Orthorhombic BeFe2O4 from first principles

The starting structure is Materials Project mp-770566.

Method
VASP relaxed the atoms and the lattice in PBE+U, with PBE PAW potentials (Be, O, Fe_pv), a 520 eV cutoff, Gaussian smearing of 0.05 eV, U = 5.3 eV on Fe d and 2×4×5 k-points along the computed cell's own vectors. r2SCAN was run once at that geometry, with no U, from the same starting spins. The spins are collinear and spin–orbit coupling is left out, so no moment has an orbital part. An atom's moment is the part within a sphere round it, so the atoms' moments needn't add up to the cell's. In a test, such moments on V to Ni lay typically 0.2 to 0.4 μB from measured ordered moments. In a test, a search of spin orders like the one below ended with antiparallel spins for three in four known antiferromagnets, and with parallel ones for seven in eight ferromagnets.

Computing times, on virtual CPUs of a shared Intel Xeon server
Method | k-points | Work | Runs | Total CPU time
PBE+U (VASP) | 2×4×5 | 1 cell of 28 atoms, relaxed | 6 | 3.2 h
r2SCAN (VASP) | 2×4×5 | 1 cell of 28 atoms, fixed geometry | 1 | 82 min
A total includes any relaxation, mostly from another method's geometry, and further runs for band edges, spin states, other properties or references, whose cells and meshes can differ.

The PBE+U formation energy is against the pure elements, each relaxed by the same method but with no U on Fe. It includes the fitted corrections of Wang et al. (2021) that the Materials Project uses: −0.687 eV for each O and −2.256 eV for each Fe. In a test on known compounds, such values lay typically 0.05 eV per atom from measured enthalpies, and over 0.18 in one case of ten. It doesn't show whether the crystal is stable against other compounds.

Results
Property | Method and value
Net spin moment of the 28-atom cell | PBE+U gives 0.00 μB, r2SCAN gives 0.00 μB
Formation energy | PBE+U gives −2.098 eV/atom
Volume | PBE+U gives 9.69 Å³ per atom

In PBE+U the state given has antiparallel spins that cancel, and a gap at the computed k-points. Its spins started with sizes of 5 μB on Fe. The crystal was first relaxed from a start with parallel spins, and two other patterns of signs were then tried at that geometry. The lower lay 115 meV per atom of Fe below the first state, so it was relaxed in its turn and is the one given. The first had parallel spins, with a net moment of 40.00 μB for this cell. An order that wasn't tried may lie lower. The relaxation kept the symmetry of the atoms and their starting spins. Any distortions of under 0.02 Å were then averaged out.

Structure
The crystal is orthorhombic (Pnma). Its 28-atom cell in POSCAR format:
BeFe2O4
1.0
9.9975 0 0
0 5.8351 0
0 0 4.6523
Be O Fe
4 16 8
Direct
0.9065 0.75 0.5706
0.4065 0.75 0.9294
0.5935 0.25 0.0706
0.0935 0.25 0.4294
0.0609 0.75 0.73
0.8369 0.5252 0.7357
0.8369 0.9748 0.7357
0.5916 0.25 0.7291
0.0916 0.25 0.7709
0.3369 0.5252 0.7643
0.3369 0.9748 0.7643
0.5609 0.75 0.77
0.4391 0.25 0.23
0.6631 0.0252 0.2357
0.6631 0.4748 0.2357
0.9084 0.75 0.2291
0.4084 0.75 0.2709
0.1631 0.0252 0.2643
0.1631 0.4748 0.2643
0.9391 0.25 0.27
0.5 0.5 0.5
0.5 0 0.5
0.775 0.25 0.5095
0.275 0.25 0.9905
0 0 0
0 0.5 0
0.725 0.75 0.0095
0.225 0.75 0.4905

Spin moments in μB, in the same order of atoms:
PBE+U: 0.00 0.00 0.00 0.00 −0.09 −0.06 −0.06 0.22 −0.22 0.06 0.06 0.09 0.09 0.06 0.06 −0.22 0.22 −0.06 −0.06 −0.09 4.28 4.28 4.29 −4.29 −4.28 −4.28 −4.29 4.29
r2SCAN: 0.00 0.00 0.00 0.00 −0.10 −0.07 −0.07 0.28 −0.28 0.07 0.07 0.10 0.10 0.07 0.07 −0.28 0.28 −0.07 −0.07 −0.10 4.09 4.09 4.07 −4.07 −4.09 −4.09 −4.07 4.07